Computed properties of Fe4CoNi3 (Cmmm)

The starting structure is that of NiFe (P4/mmm), with 1/4 of the Ni replaced by Co in one ordered arrangement.

How was it computed?
PBEsol: plane-wave DFT (VASP), gave the structure
PET-OMat-S: machine-learned potential, relaxed for itself
LDA: all-electron DFT (FLEUR), at the PBEsol geometry

Computing times, on virtual CPUs of a shared Intel Xeon server
Method | k-points | One run
PBEsol (VASP) | 10×10×8 | not given
LDA (FLEUR) | 10×10×8 | 16 min on 8 CPUs
PET-OMat-S | n/a | under 1 s on 1 CPU
One run is the wall time to compute the 8-atom cell from scratch, at fixed geometry with those k-points, plus any analysis of its bands, orbitals and charges, which differs between methods.

The density of states is a broadened average over interpolated bands, and can be 20% or more from the value at the Fermi level itself. The spins were started parallel, and another order may lie lower. The k-mesh alone can make changes of about 3% in the density of states, so its trend here is hardly resolved.

Where are the atoms?
{"space_group": "Cmmm (No. 65)", "abc_angstrom": [4.971, 6.962, 4.973], "angles": [90, 90, 90], "sites": [["Fe", "8m", 0.25, 0.25, 0.2486], ["Co", "2b", 0, 0.5, 0], ["Ni", "2a", 0, 0, 0], ["Ni", "2d", 0, 0, 0.5], ["Ni", "2c", 0, 0.5, 0.5]]}

What does the calculation predict?
Formation energy (eV/atom): PBEsol gives −0.021, PET-OMat-S gives −0.032
Bulk modulus (GPa): PBEsol gives 199, PET-OMat-S gives 160
Density of states within 0.4 eV of E_F (states/eV per atom): PBEsol gives 1.07, LDA gives 1.30
Shear modulus (GPa): PBEsol gives 90, PET-OMat-S gives 70

In Quantum ESPRESSO, PBEsol gives a density of states within 0.4 eV of E_F of 0.98 states/eV per atom.

What is known of its stability?
At 0 K, PET-OMat-S finds no imaginary vibration in a supercell of 64 atoms.